Monoclinic CoNiBr4 from first principles

The starting structure is that of NiI2 (R-3m), with I replaced by Br and half of the Ni replaced by Co in one ordered arrangement.

rev-vdW-DF2: plane-wave DFT (VASP), gave the structure

Computing times, on virtual CPUs of a shared server
Method | k-points | One run
rev-vdW-DF2 (VASP) | 8×8×4 | 4.4 min on 12 CPUs
One run is the wall time to compute the 6-atom cell from scratch, at fixed geometry with those k-points, plus any analysis of its bands, orbitals and charges, which differs between methods.

rev-vdW-DF2 often misses the gap of magnetic compounds like this one. The formation energy's elemental references include the Br2 molecule. The spins were started parallel, and another order may lie lower.

The crystal is monoclinic, C2/m (No. 12), with a = 12.335 Å, b = 3.607 Å, c = 6.374 Å, β = 99.6°. Its sites are Co 2c (0, 0, 1/2); Ni 2b (0, 1/2, 0); Br 4i (0.6187, 0, 0.368), 4i (0.1163, 0, 0.873). Co has 6 Br at 2.55 to 2.56 Å; Ni has 6 Br at 2.52 to 2.55 Å.

Property | rev-vdW-DF2
Formation energy (eV/atom) | −0.542
Spin moment per atom (μB) | 0.82
Volume per atom (Å³) | 23.30

It has no band gap in rev-vdW-DF2.